Crystal record: CoMnS3 (P21/m)

The starting structure is a calculated one from the Alexandria database (agm005723998).

Structure relaxed by PBEsol in the program VASP. Also run on that structure: the hybrid HSE06 (VASP) and r2SCAN (VASP). Relaxed separately: the machine-learned potential PET-OMat-S.

Computing times, on virtual CPUs of a shared Intel Xeon server
Method | k-points | One run
PBEsol (VASP) | 6×10×4 | not given
r2SCAN (VASP) | 6×10×4 | not given
mBEEF (VASP) | 6×10×4 | not given
HSE06 (VASP) | 3×6×3 | not given
PET-OMat-S | n/a | under 1 s on 1 CPU
PBEsol+DMFT (w2dynamics) | 10×6×4 | 14 min on 8 CPUs
One run is the wall time to compute the 10-atom cell from scratch, at fixed geometry with those k-points, plus any analysis of its bands, orbitals and charges, which differs between methods. DMFT's k-points and times are for primitive cells, which can have fewer atoms, and one run covers its bands and all the iterations of its loop.

The formation energy's elemental references include antiferromagnetic fcc Mn and the S8 molecule. The density of states is a broadened average over interpolated bands, and can be 20% or more from the value at the Fermi level itself. The spins were started parallel, and another order may lie lower.

{"space_group": "P21/m (No. 11)", "abc_angstrom": [5.83, 3.262, 7.789], "angles": [90, 104.07, 90], "sites": [["S", "2e", 0.4663, 0.25, 0.6523], ["S", "2e", 0.2576, 0.25, 0.0055], ["S", "2e", 0.0179, 0.25, 0.3426], ["Mn", "2e", 0.6369, 0.25, 0.1629], ["Co", "2e", 0.2289, 0.75, 0.4828]]}

Property | Method and value
Formation energy (eV/atom) | PBEsol gives −0.593, PET-OMat-S gives −0.513
Spin moment per atom (μB) | PBEsol gives 0.46, HSE06 gives 0.80, r2SCAN gives 0.53
Volume per atom (Å³) | PBEsol gives 14.37, PET-OMat-S gives 15.54
Bulk modulus (GPa) | PET-OMat-S gives 63
Density of states at E_F (states/eV per atom) | PBEsol gives 0.46, r2SCAN gives 0.42

It has no band gap in PBEsol, and the states at the Fermi level are mainly Mn d and Co d. Dynamical mean-field theory (PBEsol+DMFT in w2dynamics; U = 7.3 eV and J = 0.88 eV on Co d; U = 6 eV and J = 0.76 eV on Mn d; a static U of 3 eV on S p) describes the paramagnet at 600 K. Such results depend on U and J, and some true Mott insulators stay metals. The paramagnet is a bad metal, in which d electrons of Mn scatter too strongly to form quasiparticles, so it has no mass enhancement. It has unscreened d moments of up to 2.4 μB.

At 0 K, PET-OMat-S finds no imaginary vibration in a supercell of 80 atoms.